Relaxed structures: Ag2Cu

In Ag2Cu, every Ag atom was replaced by Li or Cd. Each began in the structure of Ag2Cu, and the atoms and the lattice relaxed within its symmetry.

Ag2Cu (I4/mmm), relaxed in r2SCAN (our DFT code):
{"group": "I4/mmm", "cell": {"a": 2.82, "c": 11.592}, "sites": [["Ag", "4e", 0, 0, 0.3429], ["Cu", "2a", 0, 0, 0]]}

Ag2Cu (I4/mmm), relaxed in PBEsol (our DFT code):
{"group": "I4/mmm", "cell": {"a": 2.787, "c": 11.529}, "sites": [["Ag", "4e", 0, 0, 0.3422], ["Cu", "2a", 0, 0, 0]]}

Ag2Cu (I4/mmm), relaxed in r2SCAN+D3(BJ) (VASP):
{"group": "I4/mmm", "cell": {"a": 2.802, "c": 11.488}, "sites": [["Ag", "4e", 0, 0, 0.3427], ["Cu", "2a", 0, 0, 0]]}

Ag2Cu (I4/mmm), relaxed in HSE12s (our DFT code):
{"group": "I4/mmm", "cell": {"a": 2.835, "c": 11.971}, "sites": [["Ag", "4e", 0, 0, 0.3415], ["Cu", "2a", 0, 0, 0]]}

Li2Cu (I4/mmm), relaxed in r2SCAN (our DFT code):
{"group": "I4/mmm", "cell": {"a": 2.647, "c": 12.387}, "sites": [["Cu", "2a", 0, 0, 0], ["Li", "4e", 0, 0, 0.351]]}

Li2Cu (I4/mmm), relaxed in PBEsol (our DFT code):
{"group": "I4/mmm", "cell": {"a": 2.626, "c": 12.29}, "sites": [["Cu", "2a", 0, 0, 0], ["Li", "4e", 0, 0, 0.3505]]}

Li2Cu (I4/mmm), relaxed in r2SCAN+D3(BJ) (VASP):
{"group": "I4/mmm", "cell": {"a": 2.611, "c": 12.105}, "sites": [["Cu", "2a", 0, 0, 0], ["Li", "4e", 0, 0, 0.3494]]}

Li2Cu (I4/mmm), relaxed in HSE06 (our DFT code):
{"group": "I4/mmm", "cell": {"a": 2.734, "c": 12.17}, "sites": [["Cu", "2a", 0, 0, 0], ["Li", "4e", 0, 0, 0.3505]]}

Li2Cu (I4/mmm), relaxed in HSE12s (our DFT code):
{"group": "I4/mmm", "cell": {"a": 2.768, "c": 12.164}, "sites": [["Cu", "2a", 0, 0, 0], ["Li", "4e", 0, 0, 0.3502]]}

Cd2Cu (I4/mmm), relaxed in r2SCAN (our DFT code):
{"group": "I4/mmm", "cell": {"a": 3.063, "c": 11.17}, "sites": [["Cd", "4e", 0, 0, 0.35], ["Cu", "2a", 0, 0, 0]]}

Cd2Cu (I4/mmm), relaxed in PBEsol (our DFT code):
{"group": "I4/mmm", "cell": {"a": 3.032, "c": 11.089}, "sites": [["Cd", "4e", 0, 0, 0.3491], ["Cu", "2a", 0, 0, 0]]}

Cd2Cu (I4/mmm), relaxed in r2SCAN+D3(BJ) (VASP):
{"group": "I4/mmm", "cell": {"a": 3.044, "c": 11.094}, "sites": [["Cd", "4e", 0, 0, 0.3491], ["Cu", "2a", 0, 0, 0]]}

Cd2Cu (I4/mmm), relaxed in TM (VASP):
{"group": "I4/mmm", "cell": {"a": 3.043, "c": 11.017}, "sites": [["Cd", "4e", 0, 0, 0.3485], ["Cu", "2a", 0, 0, 0]]}

Li2Cu (I4/mmm), held on the lattice of Ag2Cu, relaxed in r2SCAN (our DFT code):
{"group": "I4/mmm", "cell": {"a": 2.821, "c": 11.588}, "sites": [["Cu", "2a", 0, 0, 0], ["Li", "4e", 0, 0, 0.3556]]}

Li2Cu (I4/mmm), held on the lattice of Ag2Cu, relaxed in PBEsol (our DFT code):
{"group": "I4/mmm", "cell": {"a": 2.787, "c": 11.523}, "sites": [["Cu", "2a", 0, 0, 0], ["Li", "4e", 0, 0, 0.3541]]}

Li2Cu (I4/mmm), held on the lattice of Ag2Cu, relaxed in r2SCAN+D3(BJ) (VASP):
{"group": "I4/mmm", "cell": {"a": 2.802, "c": 11.484}, "sites": [["Cu", "2a", 0, 0, 0], ["Li", "4e", 0, 0, 0.3545]]}

Li2Cu (I4/mmm), held on the lattice of Ag2Cu, relaxed in TM (VASP):
{"group": "I4/mmm", "cell": {"a": 2.8, "c": 11.476}, "sites": [["Cu", "2a", 0, 0, 0], ["Li", "4e", 0, 0, 0.3564]]}

Li2Cu (I4/mmm), held on the lattice of Ag2Cu, relaxed in HSE06 (our DFT code):
{"group": "I4/mmm", "cell": {"a": 2.827, "c": 11.914}, "sites": [["Cu", "2a", 0, 0, 0], ["Li", "4e", 0, 0, 0.352]]}

Li2Cu (I4/mmm), held on the lattice of Ag2Cu, relaxed in HSE12s (our DFT code):
{"group": "I4/mmm", "cell": {"a": 2.835, "c": 11.97}, "sites": [["Cu", "2a", 0, 0, 0], ["Li", "4e", 0, 0, 0.3514]]}
